Relaxed structures: PdPtGe

In PdPtGe, a fraction x of the Ge atoms was replaced by Si. Every composition used one cell of 12 atoms with 4 of these sites, and the atoms and the lattice relaxed.

PdPtGe (P4/nmm), relaxed in PBEsol (our DFT code):
{"group": "P4/nmm", "origin": 2, "cell": {"a": 3.828, "c": 6.375}, "sites": [["Ge", "2c", 0.25, 0.25, 0.2624], ["Pd", "2c", 0.25, 0.25, 0.6363], ["Pt", "2a", 0.25, 0.75, 0]]}

PdPtGe (P4/nmm), relaxed in SOGGA (VASP):
{"group": "P4/nmm", "origin": 2, "cell": {"a": 3.809, "c": 6.361}, "sites": [["Ge", "2c", 0.25, 0.25, 0.263], ["Pd", "2c", 0.25, 0.25, 0.6373], ["Pt", "2a", 0.25, 0.75, 0]]}

PdPtGe (P4/nmm), relaxed in HSE06 (our DFT code):
{"group": "P4/nmm", "origin": 2, "cell": {"a": 3.842, "c": 6.411}, "sites": [["Ge", "2c", 0.25, 0.25, 0.2583], ["Pd", "2c", 0.25, 0.25, 0.6313], ["Pt", "2a", 0.25, 0.75, 0]]}

Pd4Pt4SiGe3 (I4mm), relaxed in SOGGA (VASP):
{"group": "I4mm", "cell": {"a": 5.367, "c": 12.654}, "sites": [["Ge", "2a", 0, 0, 0.6164], ["Ge", "4b", 0, 0.5, 0.381], ["Pd", "2a", 0, 0, 0.4296], ["Pd", "2a", 0, 0, 0.9408], ["Pd", "4b", 0, 0.5, 0.0686], ["Pt", "8c", 0.2493, 0.2493, 0.2475], ["Si", "2a", 0, 0, 0.1238]]}

Pd4Pt4SiGe3 (I4mm), relaxed in r2SCAN (our DFT code):
{"group": "I4mm", "cell": {"a": 5.441, "c": 12.717}, "sites": [["Ge", "2a", 0, 0, 0.6182], ["Ge", "4b", 0, 0.5, 0.3788], ["Pd", "2a", 0, 0, 0.4316], ["Pd", "2a", 0, 0, 0.9447], ["Pd", "4b", 0, 0.5, 0.0663], ["Pt", "8c", 0.2492, 0.2492, 0.2472], ["Si", "2a", 0, 0, 0.1264]]}

Pd4Pt4SiGe3 (I4mm), relaxed in HSE06 (our DFT code):
{"group": "I4mm", "cell": {"a": 5.418, "c": 12.728}, "sites": [["Ge", "2a", 0, 0, 0.6186], ["Ge", "4b", 0, 0.5, 0.3786], ["Pd", "2a", 0, 0, 0.4324], ["Pd", "2a", 0, 0, 0.9447], ["Pd", "4b", 0, 0.5, 0.0658], ["Pt", "8c", 0.2491, 0.2491, 0.2473], ["Si", "2a", 0, 0, 0.1265]]}

Pd2Pt2SiGe (Imma), relaxed in SOGGA (VASP):
{"group": "Imma", "cell": {"a": 5.347, "b": 5.354, "c": 12.568}, "sites": [["Ge", "4e", 0, 0.25, 0.117], ["Pd", "4e", 0, 0.25, 0.4397], ["Pd", "4e", 0, 0.25, 0.9296], ["Pt", "8g", 0.25, 0.0014, 0.75], ["Si", "4e", 0, 0.25, 0.6238]]}

Pd2Pt2SiGe (Imma), relaxed in r2SCAN (our DFT code):
{"group": "Imma", "cell": {"a": 5.422, "b": 5.432, "c": 12.616}, "sites": [["Ge", "4e", 0, 0.25, 0.1191], ["Pd", "4e", 0, 0.25, 0.4435], ["Pd", "4e", 0, 0.25, 0.9317], ["Pt", "8g", 0.25, 0.0016, 0.75], ["Si", "4e", 0, 0.25, 0.6266]]}

Pd2Pt2SiGe (Imma), relaxed in HSE06 (our DFT code):
{"group": "Imma", "cell": {"a": 5.399, "b": 5.408, "c": 12.622}, "sites": [["Ge", "4e", 0, 0.25, 0.1193], ["Pd", "4e", 0, 0.25, 0.4435], ["Pd", "4e", 0, 0.25, 0.9323], ["Pt", "8g", 0.25, 0.0017, 0.75], ["Si", "4e", 0, 0.25, 0.6266]]}

Pd4Pt4Si3Ge (I4mm), relaxed in SOGGA (VASP):
{"group": "I4mm", "cell": {"a": 5.334, "c": 12.482}, "sites": [["Ge", "2a", 0, 0, 0.8823], ["Pd", "2a", 0, 0, 0.0701], ["Pd", "2a", 0, 0, 0.5611], ["Pd", "4b", 0, 0.5, 0.4379], ["Pt", "8c", 0.2493, 0.2493, 0.2477], ["Si", "2a", 0, 0, 0.3762], ["Si", "4b", 0, 0.5, 0.1219]]}

Pd4Pt4Si3Ge (I4mm), relaxed in r2SCAN (our DFT code):
{"group": "I4mm", "cell": {"a": 5.411, "c": 12.52}, "sites": [["Ge", "2a", 0, 0, 0.8801], ["Pd", "2a", 0, 0, 0.068], ["Pd", "2a", 0, 0, 0.5575], ["Pd", "4b", 0, 0.5, 0.4413], ["Pt", "8c", 0.2492, 0.2492, 0.2474], ["Si", "2a", 0, 0, 0.3733], ["Si", "4b", 0, 0.5, 0.1245]]}

Pd4Pt4Si3Ge (I4mm), relaxed in HSE06 (our DFT code):
{"group": "I4mm", "cell": {"a": 5.387, "c": 12.519}, "sites": [["Ge", "2a", 0, 0, 0.88], ["Pd", "2a", 0, 0, 0.0675], ["Pd", "2a", 0, 0, 0.5574], ["Pd", "4b", 0, 0.5, 0.4415], ["Pt", "8c", 0.2492, 0.2492, 0.2475], ["Si", "2a", 0, 0, 0.3733], ["Si", "4b", 0, 0.5, 0.1245]]}

PdPtSi (P4/nmm), relaxed in PBEsol (our DFT code):
{"group": "P4/nmm", "origin": 2, "cell": {"a": 3.782, "c": 6.196}, "sites": [["Pd", "2c", 0.25, 0.25, 0.6233], ["Pt", "2a", 0.25, 0.75, 0], ["Si", "2c", 0.25, 0.25, 0.2542]]}

PdPtSi (P4/nmm), relaxed in SOGGA (VASP):
{"group": "P4/nmm", "origin": 2, "cell": {"a": 3.761, "c": 6.19}, "sites": [["Pd", "2c", 0.25, 0.25, 0.6252], ["Pt", "2a", 0.25, 0.75, 0], ["Si", "2c", 0.25, 0.25, 0.2555]]}

PdPtSi (P4/nmm), relaxed in HSE06 (our DFT code):
{"group": "P4/nmm", "origin": 2, "cell": {"a": 3.798, "c": 6.202}, "sites": [["Pd", "2c", 0.25, 0.25, 0.6187], ["Pt", "2a", 0.25, 0.75, 0], ["Si", "2c", 0.25, 0.25, 0.2506]]}
